Crystal record: Zr4FeNiSb2 (Pm)

Zr4FeNiSb2 was derived from Zr4FeNiAs2 (Pm) by replacing As by Sb.

Method
Structure relaxed by r2SCAN in our DFT code. Relaxed separately: the hybrid HSE06 (our DFT code), PBEsol (VASP) and the machine-learned potential MACE-MPA-0.

Computing times, on virtual CPUs of a shared AMD EPYC server
Method | k-points | One run
r2SCAN (our DFT code) | 7×9×5 | 2.3 min on 1 CPU
r2SCAN (VASP) | 7×9×5 | not given
PBEsol (VASP) | 7×9×5 | not given
MS2 (VASP) | 7×9×5 | not given
HSE06 (our DFT code) | 6×7×4 | 2.1 min on 4 CPUs
MACE-MPA-0 | n/a | under 1 s on 1 CPU
PBEsol+DMFT (w2dynamics) | 10×6×6 | not given
One run is the wall time to compute the 8-atom cell from scratch, at fixed geometry with those k-points, plus any analysis of its bands, orbitals and charges, which differs between methods. DMFT's k-points and times are for primitive cells, which can have fewer atoms, and one run covers its bands and all the iterations of its loop.

The properties listed below are for a state with no moment on Fe or Ni. HSE06 tends to make a metal's bands too wide and its moments too large, so a GGA is often nearer to measurement. The density of states is a broadened average over interpolated bands, and can be 20% or more from the value at the Fermi level itself. The k-mesh alone can make changes of about 3% in the density of states, so its trend here is hardly resolved.

Properties
Property | Method and value
Formation energy (eV/atom) | r2SCAN gives −0.535, HSE06 gives −0.466, PBEsol gives −0.581, MACE-MPA-0 gives −0.512
Volume per atom (Å³) | r2SCAN gives 19.90, HSE06 gives 19.68, PBEsol gives 19.33, MACE-MPA-0 gives 19.71
Bulk modulus (GPa) | MACE-MPA-0 gives 111
Density of states at E_F (states/eV per atom) | r2SCAN gives 0.71, HSE06 gives 0.53, PBEsol gives 0.80

It has no band gap in r2SCAN. It has none in HSE06 either. Dynamical mean-field theory (PBEsol+DMFT in w2dynamics; U = 6.6 eV and J = 0.82 eV on Fe d; U = 8.5 eV and J = 0.93 eV on Ni d; a static U of 2 eV on Sb p) describes the paramagnet at 600 K. Such results depend on U and J, and some true Mott insulators stay metals. The paramagnet is a Fermi liquid. It has a mass enhancement of 1.2 and no large unscreened d moment.

Stability
At 0 K, MACE-MPA-0 finds no imaginary vibration in a supercell of 32 atoms.

Structure
The crystal is monoclinic (Pm). Its primitive cell in extended XYZ format, in Å:
8
Lattice="5.6577 0 0.1177 0 3.7907 0 -2.6043 0 7.3675" pbc="T T T"
Fe 3.173 0 1.046
Ni 2.943 1.895 5.406
Sb -1.055 0 4.742
Sb 1.413 1.895 1.674
Zr 2.942 0 7.406
Zr 1.779 0 3.932
Zr 4.23 1.895 2.525
Zr 0.452 1.895 6.579